Relaxed structures: CrIr3

In CrIr3, one Cr atom in 8 was replaced by Si or Ge. All runs used one cell of 32 atoms, in which the atoms and the lattice relaxed.

Si substituting for Cr in CrIr3 (Pm-3m), 1 in 8, spin-polarized, relaxed in r2SCAN:
{"group": "Pm-3m", "cell": {"a": 7.609}, "sites": [["Cr", "1b", 0.5, 0.5, 0.5], ["Cr", "3c", 0, 0.5, 0.5], ["Cr", "3d", 0, 0, 0.5], ["Ir", "12i", 0, 0.2514, 0.2514], ["Ir", "12j", 0.2504, 0.2504, 0.5], ["Si", "1a", 0, 0, 0]]}

Si substituting for Cr in CrIr3 (Pm-3m), 1 in 8, spin-polarized, relaxed in PBEsol:
{"group": "Pm-3m", "cell": {"a": 7.555}, "sites": [["Cr", "1b", 0.5, 0.5, 0.5], ["Cr", "3c", 0, 0.5, 0.5], ["Cr", "3d", 0, 0, 0.5], ["Ir", "12i", 0, 0.2522, 0.2522], ["Ir", "12j", 0.2505, 0.2505, 0.5], ["Si", "1a", 0, 0, 0]]}

Si substituting for Cr in CrIr3 (Pm-3m), 1 in 8, spin-polarized, relaxed in HSE06:
{"group": "Pm-3m", "cell": {"a": 7.602}, "sites": [["Cr", "1b", 0.5, 0.5, 0.5], ["Cr", "3c", 0, 0.5, 0.5], ["Cr", "3d", 0, 0, 0.5], ["Ir", "12i", 0, 0.2508, 0.2508], ["Ir", "12j", 0.2501, 0.2501, 0.5], ["Si", "1a", 0, 0, 0]]}

Ge substituting for Cr in CrIr3 (Pm-3m), 1 in 8, spin-polarized, relaxed in r2SCAN:
{"group": "Pm-3m", "cell": {"a": 7.622}, "sites": [["Cr", "1b", 0.5, 0.5, 0.5], ["Cr", "3c", 0, 0.5, 0.5], ["Cr", "3d", 0, 0, 0.5], ["Ge", "1a", 0, 0, 0], ["Ir", "12i", 0, 0.2534, 0.2534], ["Ir", "12j", 0.2506, 0.2506, 0.5]]}

Ge substituting for Cr in CrIr3 (Pm-3m), 1 in 8, spin-polarized, relaxed in PBEsol:
{"group": "Pm-3m", "cell": {"a": 7.566}, "sites": [["Cr", "1b", 0.5, 0.5, 0.5], ["Cr", "3c", 0, 0.5, 0.5], ["Cr", "3d", 0, 0, 0.5], ["Ge", "1a", 0, 0, 0], ["Ir", "12i", 0, 0.2541, 0.2541], ["Ir", "12j", 0.2507, 0.2507, 0.5]]}

Ge substituting for Cr in CrIr3 (Pm-3m), 1 in 8, spin-polarized, relaxed in HSE06:
{"group": "Pm-3m", "cell": {"a": 7.615}, "sites": [["Cr", "1b", 0.5, 0.5, 0.5], ["Cr", "3c", 0, 0.5, 0.5], ["Cr", "3d", 0, 0, 0.5], ["Ge", "1a", 0, 0, 0], ["Ir", "12i", 0, 0.2527, 0.2527], ["Ir", "12j", 0.2502, 0.2502, 0.5]]}
